Relaxed structures: Mg2Cd4ZnSe7

One point defect at a time was put into Mg2Cd4ZnSe7: Mg vacancy (site 1 of 2); Se vacancy (site 4 of 7). The perfect cell has 42 atoms. Its lattice was held, and the atoms relaxed.

A neutral Mg vacancy (site 1 of 2) in Mg2Cd4ZnSe7 (R3m), 42-atom cell, spin-polarized, relaxed in r2SCAN:
41
Lattice="6.371 3.6783 0 0 -7.3566 0 0 2.4522 -24.3715" pbc="T T T"
Mg 2.131 -1.225 -24.357
Mg 4.24 2.453 -24.357
Se 0 -4.901 -22.086
Se 2.124 -1.225 -21.774
Se 4.247 2.453 -21.774
Cd 2.03 -3.732 -20.926
Cd 4.341 -0.053 -20.926
Cd 0 0.111 -20.931
Se 2.114 -3.683 -18.256
Se 0 0.013 -18.259
Se 4.257 -0.005 -18.256
Cd 4.243 -2.455 -17.283
Cd 0 -2.445 -17.284
Cd 2.128 1.224 -17.283
Se 4.245 -2.454 -14.62
Se 0 -2.45 -14.621
Se 2.126 1.224 -14.62
Zn 0 -4.905 -13.918
Zn 2.123 -1.226 -13.911
Zn 4.248 2.452 -13.911
Se 0 -4.906 -11.464
Se 2.123 -1.226 -11.458
Se 4.248 2.452 -11.458
Cd 2.123 -3.679 -10.49
Cd 0 0.001 -10.485
Cd 4.248 -0.001 -10.49
Se 2.123 -3.68 -7.84
Se 0 -0.001 -7.834
Se 4.248 -0.002 -7.84
Mg 0 -2.456 -7.008
Mg 4.245 -2.453 -7.008
Mg 2.126 1.226 -7.008
Se 0 -2.452 -4.436
Se 4.248 -2.456 -4.435
Se 2.123 1.223 -4.435
Cd 0 -4.913 -3.413
Cd 2.118 -1.225 -3.407
Cd 4.253 2.453 -3.407
Se 0 -4.879 -0.807
Se 2.129 -1.233 -0.804
Se 4.242 2.446 -0.804

A neutral Mg vacancy (site 1 of 2) in Mg2Cd4ZnSe7 (R3m), 42-atom cell, spin-polarized, relaxed in PBEsol (doubtful):
41
Lattice="6.3369 3.6586 0 0 -7.3172 0 0 2.4391 -24.1833" pbc="T T T"
Se 0 -4.876 -21.955
Se 2.112 -1.217 -21.628
Se 4.224 2.442 -21.628
Cd 2.016 -3.711 -20.797
Cd 4.32 -0.053 -20.797
Cd 0 0.113 -20.797
Se 2.102 -3.664 -18.138
Se 0 0.013 -18.138
Se 4.235 -0.005 -18.138
Cd 0 -2.432 -17.176
Cd 4.219 -2.441 -17.176
Cd 2.118 1.217 -17.176
Se 0 -2.438 -14.527
Se 4.222 -2.441 -14.527
Se 2.115 1.217 -14.527
Zn 0 -4.88 -13.829
Zn 2.111 -1.22 -13.822
Zn 4.225 2.438 -13.822
Se 0 -4.881 -11.381
Se 2.111 -1.22 -11.376
Se 4.226 2.439 -11.376
Cd 2.111 -3.66 -10.414
Cd 0 0 -10.405
Cd 4.226 -0.002 -10.414
Se 2.112 -3.661 -7.785
Se 0 -0.002 -7.774
Se 4.225 -0.002 -7.785
Mg 0 -2.446 -6.926
Mg 4.221 -2.439 -6.926
Mg 2.116 1.219 -6.926
Se 0 -2.445 -4.351
Se 4.221 -2.438 -4.351
Se 2.116 1.22 -4.351
Cd 0 -4.888 -3.317
Cd 2.106 -1.217 -3.315
Cd 4.231 2.442 -3.315
Se 0 -5 -0.738
Se 2.002 -1.154 -0.738
Se 4.335 2.505 -0.738
Mg 2.113 -3.656 -0.059
Mg 4.223 0.003 -0.059

A neutral Se vacancy (site 4 of 7) in Mg2Cd4ZnSe7 (R3m), 42-atom cell, relaxed in r2SCAN:
41
Lattice="6.371 3.6783 0 0 -7.3566 0 0 2.4522 -24.3715" pbc="T T T"
Se 2.125 -1.226 -21.812
Se 6.37 -1.226 -21.812
Se 4.247 2.454 -21.811
Cd 2.123 -3.678 -20.838
Cd 0.001 0 -20.838
Cd 4.247 0.001 -20.838
Se 2.127 -3.68 -18.164
Se 4.247 0.006 -18.163
Se 6.367 3.676 -18.164
Cd 0.009 -2.456 -17.19
Cd 4.247 -2.442 -17.191
Cd 2.115 1.222 -17.19
Se 4.247 -2.463 -14.503
Se 2.133 1.232 -14.502
Se 6.362 1.232 -14.502
Zn 4.247 2.453 -14.159
Zn 0 -4.904 -13.668
Zn 2.124 -1.226 -13.668
Se 0 -4.905 -11.278
Se 2.123 -1.227 -11.278
Cd 2.608 -3.958 -10.621
Cd 4.247 0.554 -10.62
Cd 5.887 3.399 -10.621
Se 2.15 -3.694 -7.946
Se 4.247 0.03 -7.945
Se 6.344 3.662 -7.946
Mg 0.009 -2.458 -7.12
Mg 4.247 -2.442 -7.12
Mg 2.114 1.22 -7.12
Se 0.009 -2.458 -4.518
Se 4.247 -2.441 -4.518
Se 2.114 1.221 -4.518
Cd 4.247 2.452 -3.562
Cd 0 -4.904 -3.527
Cd 2.124 -1.226 -3.527
Se 0 -4.904 -0.852
Se 2.124 -1.225 -0.852
Se 4.247 2.453 -0.876
Mg 2.128 -3.68 -0.044
Mg 4.247 0.006 -0.044
Mg 6.367 3.676 -0.044

A neutral Se vacancy (site 4 of 7) in Mg2Cd4ZnSe7 (R3m), 42-atom cell, relaxed in PBEsol:
41
Lattice="6.3369 3.6586 0 0 -7.3172 0 0 2.4391 -24.1833" pbc="T T T"
Se 2.113 -1.22 -21.616
Se 6.336 -1.22 -21.616
Se 4.225 2.441 -21.612
Cd 2.11 -3.658 -20.654
Cd 0.002 0.001 -20.654
Cd 4.225 0 -20.653
Se 2.11 -3.657 -18.003
Se 0.002 0.002 -18.003
Se 4.225 -0.001 -18.003
Cd -0.001 -2.438 -17.042
Cd 4.225 -2.439 -17.043
Cd 2.113 1.221 -17.042
Se 4.225 -2.447 -14.378
Se 2.12 1.224 -14.377
Se 6.329 1.224 -14.377
Zn 4.225 2.44 -13.953
Zn 0 -4.878 -13.578
Zn 2.113 -1.219 -13.578
Se 0.001 -4.88 -11.191
Se 2.111 -1.221 -11.191
Cd 2.591 -3.935 -10.58
Cd 4.225 0.542 -10.578
Cd 5.858 3.383 -10.58
Se 2.142 -3.677 -7.929
Se 4.225 0.033 -7.927
Se 6.307 3.641 -7.929
Mg 0.011 -2.446 -7.087
Mg 4.225 -2.429 -7.086
Mg 2.101 1.213 -7.087
Se 0.01 -2.444 -4.486
Se 4.225 -2.427 -4.485
Se 2.102 1.214 -4.486
Cd 0 -4.877 -3.507
Cd 2.112 -1.219 -3.507
Cd 4.225 2.439 -3.546
Se 0 -4.877 -0.857
Se 2.113 -1.218 -0.857
Se 4.225 2.44 -0.885
Mg 2.118 -3.661 -0.035
Mg 4.225 0.007 -0.032
Mg 6.332 3.657 -0.035
